CoPt6Sn (P4/mmm)

The starting structure is a calculated one from the Alexandria database (agm005754342).

Method
We optimised the atoms and lattice with plane-wave PBEsol in VASP, keeping the symmetry. We then ran the hybrid HSE06 (VASP) on the result.

Computing times, on virtual CPUs of a shared Intel Xeon server
Method | k-points | One run
PBEsol (VASP) | 9×9×5 | not given
r2SCAN (VASP) | 9×9×5 | not given
HSE06 (VASP) | 8×8×4 | not given
PBEsol+DMFT (w2dynamics) | 10×10×6 | 10 min on 8 CPUs
One run is the wall time to compute the 8-atom cell from scratch, at fixed geometry with those k-points, plus any analysis of its bands, orbitals and charges, which differs between methods. HSE06 (VASP) takes its exact exchange from every second k-point along each axis. DMFT's k-points and times are for primitive cells, which can have fewer atoms, and one run covers its bands and all the iterations of its loop.

The anisotropy is the energy with the spins across an axis, as a mean over such directions, less that with them along it. Here that axis is the crystal's main axis of symmetry. It is the spin-orbit part alone, with no dipolar or shape energy, for a perfectly ordered crystal at 0 K, from the magnetic force theorem on a finer k-mesh than the one listed (in the first method, 17×17×8). In tests on 17 metals, PBEsol gave the measured sign for 16, but came within a factor of two for only 10. HSE06 tends to make a metal's bands too wide and its moments too large, so a GGA is often nearer to measurement. Bulk CoPt6Sn was computed with parallel spins. At its relaxed geometry under PBEsol, one antiparallel start ends within 15 meV per magnetic atom, so the true order is left open.

Structure
data_CoPt6Sn
_symmetry_space_group_name_H-M 'P4/mmm'
_symmetry_Int_Tables_number 123
_cell_length_a 3.917
_cell_length_b 3.917
_cell_length_c 7.88
_cell_angle_alpha 90
_cell_angle_beta 90
_cell_angle_gamma 90
loop_
_atom_site_label
_atom_site_fract_x
_atom_site_fract_y
_atom_site_fract_z
Co1 0 0 0
Sn1 0 0 0.5
Pt1 0.5 0.5 0
Pt2 0.5 0.5 0.5
Pt3 0 0.5 0.2368

Properties
Property | Method and value
Formation energy (eV/atom) | PBEsol gives −0.187
Spin moment per atom (μB) | PBEsol gives 0.44, HSE06 gives 0.53
Volume per atom (Å³) | PBEsol gives 15.12
Magnetocrystalline anisotropy (positive for an easy axis), in meV/atom | PBEsol gives −0.032

It has no band gap in PBEsol, and the states at the Fermi level are mainly Pt d and Co d. It has none in HSE06 either. In GPAW, PBEsol gives a magnetocrystalline anisotropy (positive for an easy axis) of 0.001 meV/atom. Dynamical mean-field theory (PBEsol+DMFT in w2dynamics; U = 7.3 eV and J = 0.88 eV on Co d) describes the paramagnet at 600 K. Such results depend on U and J. The paramagnet is a bad metal, in which d electrons of Co scatter too strongly to form quasiparticles, so it has no mass enhancement. It has unscreened d moments of up to 1.8 μB.

Stability
At 0 K, PBEsol finds no imaginary vibration at the zone centre.